Relaxed structures: HfTi2VO8

In HfTi2VO8, every O atom was replaced by S or Se. Each began in the structure of HfTi2VO8, and the atoms and the lattice relaxed within its symmetry.

HfTi2VO8 (P2), spin-polarized, unstable to distortion according to a learned potential, relaxed in PBE (VASP):
{"group": "P2", "cell": {"a": 5.422, "b": 5.451, "c": 5.621, "beta": 118.34}, "sites": [["Hf", "1c", 0.5, 0.496, 0], ["O", "2e", 0.1928, 0.2383, 0.9005], ["O", "2e", 0.2145, 0.9953, 0.4199], ["O", "2e", 0.2881, 0.4988, 0.5733], ["O", "2e", 0.2935, 0.7557, 0.101], ["Ti", "1a", 0, 0.9936, 0], ["Ti", "1b", 0, 0.2626, 0.5], ["V", "1d", 0.5, 0.7715, 0.5]]}
